Relaxed structures: MgY2Zn2Cd2

The Zn and Cd atoms of MgY2Zn2Cd2 were arranged in different patterns on the sites that they share. All patterns used one cell of 14 atoms with 8 of these sites, and the atoms and the lattice relaxed.

MgY2Zn2Cd2 (P-1), relaxed in r2SCAN:
{"group": "P-1", "cell": {"a": 4.631, "b": 5.8, "c": 6.613, "alpha": 107.03, "beta": 90.02, "gamma": 113.5}, "sites": [["Cd", "2i", 0.3459, 0.6921, 0.7476], ["Mg", "1a", 0, 0, 0], ["Y", "2i", 0.3518, 0.7032, 0.2484], ["Zn", "2i", 0.093, 0.1871, 0.4302]]}

MgY2Zn2Cd2 (P-1), relaxed in PBEsol:
{"group": "P-1", "cell": {"a": 4.604, "b": 5.718, "c": 6.533, "alpha": 73.53, "beta": 89.97, "gamma": 66.27}, "sites": [["Cd", "2i", 0.3458, 0.3082, 0.7503], ["Mg", "1a", 0, 0, 0], ["Y", "2i", 0.3514, 0.2966, 0.2497], ["Zn", "2i", 0.0966, 0.8084, 0.4318]]}

MgY2Zn2Cd2 (P1), relaxed in PBEsol:
14
Lattice="-5.2219 -2.2945 0.0021 -3.2264 2.3083 -6.2288 2.0124 -4.6122 -6.2326" pbc="T T T"
Mg -1.282 -2.35 -12.404
Zn -0.854 -2.364 -9.79
Cd -3.292 -2.303 -9.006
Y -1.162 -4.634 -7.81
Cd -4.365 0.031 -7.779
Cd -4.323 -4.619 -7.688
Y -6.416 -2.264 -7.742
Mg -3.169 -2.252 -6.222
Cd -2.132 -4.601 -4.745
Y -0.112 -2.141 -4.705
Y -5.274 -0.147 -4.715
Zn -2.159 -0.009 -4.615
Zn -3.101 -2.256 -3.559
Zn -5.406 -2.282 -2.667

MgY2Zn2Cd2 (P-1), P-1 order with 43% unlike pairs, relaxed in PBEsol:
{"group": "P-1", "cell": {"a": 5.697, "b": 7.414, "c": 8.001, "alpha": 111.5, "beta": 90.03, "gamma": 105.94}, "sites": [["Cd", "2i", 0.355, 0.0498, 0.2897], ["Cd", "2i", 0.4188, 0.236, 0.6778], ["Mg", "1a", 0, 0, 0], ["Mg", "1h", 0.5, 0.5, 0.5], ["Y", "2i", 0.0869, 0.7761, 0.5422], ["Y", "2i", 0.3942, 0.6921, 0.9342], ["Zn", "2i", 0.0436, 0.2847, 0.8544], ["Zn", "2i", 0.1449, 0.4456, 0.2022]]}

MgY2Zn2Cd2 (P-1), P-1 order with 29% unlike pairs, relaxed in r2SCAN:
{"group": "P-1", "cell": {"a": 5.745, "b": 7.425, "c": 8.157, "alpha": 111.84, "beta": 90.91, "gamma": 105.17}, "sites": [["Cd", "2i", 0.1932, 0.976, 0.4099], ["Cd", "2i", 0.3879, 0.6784, 0.4582], ["Mg", "2i", 0.2273, 0.2415, 0.2415], ["Y", "2i", 0.1631, 0.4683, 0.7187], ["Y", "2i", 0.3545, 0.0613, 0.8243], ["Zn", "2i", 0.0996, 0.7893, 0.0464], ["Zn", "2i", 0.3143, 0.5094, 0.0822]]}

MgY2Zn2Cd2 (P-1), P-1 order with 29% unlike pairs, relaxed in PBEsol:
{"group": "P-1", "cell": {"a": 5.662, "b": 7.376, "c": 8.088, "alpha": 112.14, "beta": 90.5, "gamma": 105.07}, "sites": [["Cd", "2i", 0.1961, 0.9762, 0.4104], ["Cd", "2i", 0.3841, 0.6775, 0.4606], ["Mg", "2i", 0.2258, 0.2421, 0.2425], ["Y", "2i", 0.164, 0.4657, 0.7185], ["Y", "2i", 0.3535, 0.0609, 0.8248], ["Zn", "2i", 0.1014, 0.7895, 0.0458], ["Zn", "2i", 0.3132, 0.5116, 0.0833]]}
